Relaxed structures: Y2Mn2O7

One point defect at a time was put into Y2Mn2O7: O vacancy (next to 4 Y); Mn vacancy. The perfect cell has 44 atoms. Its lattice was held, and the atoms relaxed.

A neutral O vacancy (next to 4 Y) in Y2Mn2O7 (Fd-3m), 44-atom cell, spin-polarized, relaxed in PBEsol (Quantum ESPRESSO):
{"group": "P-4m2", "cell": {"a": 6.969, "c": 9.856}, "sites": [["Mn", "4j", 0, 0.2501, 0.8745], ["Mn", "4k", 0.2486, 0.5, 0.6253], ["O", "1b", 0.5, 0.5, 0], ["O", "2e", 0, 0, 0.2115], ["O", "2f", 0.5, 0.5, 0.2985], ["O", "2g", 0, 0.5, 0.2544], ["O", "2g", 0, 0.5, 0.5463], ["O", "2g", 0, 0.5, 0.9549], ["O", "4h", 0.2031, 0.2031, 0], ["O", "4i", 0.2891, 0.2891, 0.5], ["O", "8l", 0.2047, 0.2956, 0.7501], ["Y", "4j", 0, 0.2517, 0.374], ["Y", "4k", 0.2502, 0.5, 0.1245]]}
